Relaxed structures: Mg6SSe5

In Mg6SSe5, a fraction x of the Mg atoms was replaced by Ca. Every composition used one cell of 12 atoms with 6 of these sites, and the atoms and the lattice relaxed.

Mg6SSe5 (C2/m), relaxed in LDA (CP2K):
{"group": "C2/m", "cell": {"a": 6.613, "b": 11.454, "c": 6.61, "beta": 109.48}, "sites": [["Mg", "4i", 0.2436, 0.5, 0.255], ["Mg", "8j", 0.2449, 0.3375, 0.7472], ["S", "2d", 0, 0.5, 0.5], ["Se", "2a", 0, 0, 0], ["Se", "4g", 0, 0.3331, 0], ["Se", "4h", 0, 0.1672, 0.5]]}

Ca2Mg4SSe5 (P-1), relaxed in PBEsol (our DFT code):
{"group": "P-1", "cell": {"a": 6.794, "b": 6.797, "c": 6.817, "alpha": 60.19, "beta": 80.36, "gamma": 70.76}, "sites": [["Ca", "2i", 0.2537, 0.5782, 0.332], ["Mg", "2i", 0.2529, 0.2588, 0.9966], ["Mg", "2i", 0.2545, 0.9035, 0.6814], ["S", "1e", 0.5, 0.5, 0], ["Se", "1a", 0, 0, 0], ["Se", "2i", 0.0044, 0.6763, 0.6784], ["Se", "2i", 0.4994, 0.1413, 0.6794]]}

Ca2Mg4SSe5 (P-1), relaxed in LDA (CP2K):
{"group": "P-1", "cell": {"a": 6.773, "b": 6.778, "c": 6.797, "alpha": 60.19, "beta": 80.41, "gamma": 70.82}, "sites": [["Ca", "2i", 0.2526, 0.5799, 0.3302], ["Mg", "2i", 0.2546, 0.2566, 0.9996], ["Mg", "2i", 0.2548, 0.9052, 0.6781], ["S", "1e", 0.5, 0.5, 0], ["Se", "1a", 0, 0, 0], ["Se", "2i", 0.0051, 0.6748, 0.6779], ["Se", "2i", 0.4985, 0.144, 0.678]]}

Ca4Mg2SSe5 (C2/m), relaxed in PBEsol (our DFT code):
{"group": "C2/m", "cell": {"a": 7.02, "b": 12.049, "c": 7.018, "beta": 110.37}, "sites": [["Ca", "8j", 0.245, 0.3357, 0.7463], ["Mg", "4i", 0.2438, 0.5, 0.2528], ["S", "2d", 0, 0.5, 0.5], ["Se", "2a", 0, 0, 0], ["Se", "4g", 0, 0.3432, 0], ["Se", "4h", 0, 0.1555, 0.5]]}

Ca4Mg2SSe5 (C2/m), relaxed in LDA (CP2K):
{"group": "C2/m", "cell": {"a": 6.978, "b": 11.99, "c": 6.976, "beta": 110.23}, "sites": [["Ca", "8j", 0.2457, 0.336, 0.7471], ["Mg", "4i", 0.2433, 0.5, 0.2548], ["S", "2d", 0, 0.5, 0.5], ["Se", "2a", 0, 0, 0], ["Se", "4g", 0, 0.342, 0], ["Se", "4h", 0, 0.1571, 0.5]]}

Ca5MgSSe5 (Cm), relaxed in PBEsol (our DFT code):
{"group": "Cm", "cell": {"a": 7.07, "b": 12.229, "c": 7.067, "beta": 109.67}, "sites": [["Ca", "2a", 0.255, 0, 0.7476], ["Ca", "4b", 0.246, 0.3351, 0.7461], ["Ca", "4b", 0.2548, 0.1627, 0.2527], ["Mg", "2a", 0.2421, 0.5, 0.2548], ["S", "2a", 0.0079, 0.5, 0.4941], ["Se", "2a", 0.4921, 0.5, 0.0054], ["Se", "4b", 0.0083, 0.3373, 0.0069], ["Se", "4b", 0.4924, 0.3385, 0.4933]]}

Ca5MgSSe5 (Cm), relaxed in LDA (CP2K):
{"group": "Cm", "cell": {"a": 7.021, "b": 12.148, "c": 7.018, "beta": 109.63}, "sites": [["Ca", "2a", 0.2551, 0, 0.7473], ["Ca", "4b", 0.2459, 0.3355, 0.7465], ["Ca", "4b", 0.2543, 0.1631, 0.2524], ["Mg", "2a", 0.2442, 0.5, 0.255], ["S", "2a", 0.0063, 0.5, 0.4951], ["Se", "2a", 0.4936, 0.5, 0.0042], ["Se", "4b", 0.0067, 0.3365, 0.0058], ["Se", "4b", 0.4936, 0.3376, 0.4945]]}

Ca6SSe5 (C2/m), relaxed in PBEsol (our DFT code):
{"group": "C2/m", "cell": {"a": 7.141, "b": 12.368, "c": 7.14, "beta": 109.48}, "sites": [["Ca", "4i", 0.2447, 0.5, 0.2533], ["Ca", "8j", 0.2458, 0.3365, 0.7469], ["S", "2d", 0, 0.5, 0.5], ["Se", "2a", 0, 0, 0], ["Se", "4g", 0, 0.3322, 0], ["Se", "4h", 0, 0.1666, 0.5]]}

Ca6SSe5 (C2/m), relaxed in LDA (CP2K):
{"group": "C2/m", "cell": {"a": 7.079, "b": 12.26, "c": 7.078, "beta": 109.48}, "sites": [["Ca", "4i", 0.245, 0.5, 0.2532], ["Ca", "8j", 0.246, 0.3363, 0.7471], ["S", "2d", 0, 0.5, 0.5], ["Se", "2a", 0, 0, 0], ["Se", "4g", 0, 0.3322, 0], ["Se", "4h", 0, 0.1666, 0.5]]}
